Trigonal B13O2 from first principles

B13O2 was built from B13N2 (R-3m) by replacing N by O.

How was it computed?
The geometry is from r2SCAN (VASP, 520 eV cutoff) under symmetry constraints. Single-point runs followed with RPA@r2SCAN (VASP). Values from the machine-learned potential MACE-MPA-0 follow a separate relaxation.

Computing times, on virtual CPUs of a shared Intel Xeon server
Method | k-points | One run
r2SCAN (VASP) | 7×7×7 | not given
r2SCAN (GPAW) | 7×7×7 | 3.7 min on 8 CPUs
LAK (VASP) | 7×7×7 | not given
r2SCAN-L (VASP) | 7×7×7 | not given
RPA@r2SCAN (VASP) | n/a | not given
MACE-MPA-0 | n/a | 1.3 s on 1 CPU
One run is the wall time to compute the 15-atom cell from scratch, at fixed geometry with those k-points, plus any analysis of its bands, orbitals and charges, which differs between methods. The RPA's time for a cell covers about twenty starts of its program, on the primitive cell and several k-meshes, which count as one run.

A machine-learned potential finds that this structure, once disturbed, distorts and gains at least 215 meV per atom. The RPA's numerical error is about 5 meV per atom in a crystal with a clear gap and 15 in one without, or at times three times that, so it doesn't resolve smaller differences. The density of states is a broadened average over interpolated bands, and can be 20% or more from the value at the Fermi level itself. A review of the runs doubts the density of states, as the average over energy may be far from the value at the Fermi level itself, and can even change the other way.

Where are the atoms?
{"space_group": "R-3m (No. 166, hexagonal axes)", "abc_angstrom": [5.463, 5.463, 12.847], "angles": [90, 90, 120], "sites": [["B", "3a", 0, 0, 0], ["B", "18h", 0.1098, 0.2196, 0.3869], ["B", "18h", 0.1612, 0.3225, 0.1444], ["O", "6c", 0, 0, 0.1516]]}

What does the calculation predict?
Property | r2SCAN | RPA@r2SCAN | MACE-MPA-0
Formation energy (eV/atom) | −0.083 | −0.103 | −0.345
Volume per atom (Å³) | 7.38 | n/a | 7.32
Density of states within 0.4 eV of E_F (states/eV per atom) | 0.17 | n/a | n/a

It has no band gap in r2SCAN, and the states at the Fermi level are mainly B p. The hybrid HSE06 in the program VASP has no result, as it failed a test of convergence. The hybrid HSE12s in the program VASP has no result, as it failed a test of convergence.

What is known of its stability?
At 0 K, MACE-MPA-0 finds it unstable, with imaginary vibration at the zone centre (down to 437i cm⁻¹).